Relaxed structures: BeGePAs

One point defect at a time was put into BeGePAs: As-on-Ge antisite; As vacancy. The perfect cell has 28 atoms. Its lattice was held, and the atoms relaxed.

A neutral As-on-Ge antisite in BeGePAs (R3m), 28-atom cell, relaxed in PBEsol (GPAW):
{"group": "R3", "cell": {"a": 9.928, "c": 18.167}, "sites": [["As", "3a", 0, 0, 0.8622], ["As", "3a", 0, 0, 0.9971], ["As", "9b", 0.0472, 0.238, 0.5299], ["As", "9b", 0.1428, 0.7144, 0.8643], ["Be", "3a", 0, 0, 0.5044], ["Be", "9b", 0.0475, 0.2372, 0.1721], ["Be", "9b", 0.1421, 0.7146, 0.5048], ["Ge", "9b", 0.0466, 0.237, 0.6619], ["Ge", "9b", 0.1423, 0.7122, 0.9957], ["P", "3a", 0, 0, 0.3852], ["P", "9b", 0.0494, 0.2449, 0.0529], ["P", "9b", 0.1434, 0.7137, 0.3853]]}

A neutral As vacancy in BeGePAs (R3m), 28-atom cell, relaxed in PBEsol (GPAW):
{"group": "R3", "cell": {"a": 9.928, "c": 18.167}, "sites": [["As", "9b", 0.0423, 0.2379, 0.5334], ["As", "9b", 0.1477, 0.718, 0.8679], ["Be", "3a", 0, 0, 0.5065], ["Be", "9b", 0.0497, 0.2362, 0.1697], ["Be", "9b", 0.1175, 0.7208, 0.501], ["Ge", "3a", 0, 0, 0.9731], ["Ge", "9b", 0.0482, 0.244, 0.6655], ["Ge", "9b", 0.1437, 0.7174, 0], ["P", "3a", 0, 0, 0.3876], ["P", "9b", 0.0462, 0.2245, 0.0501], ["P", "9b", 0.1448, 0.7133, 0.3852]]}
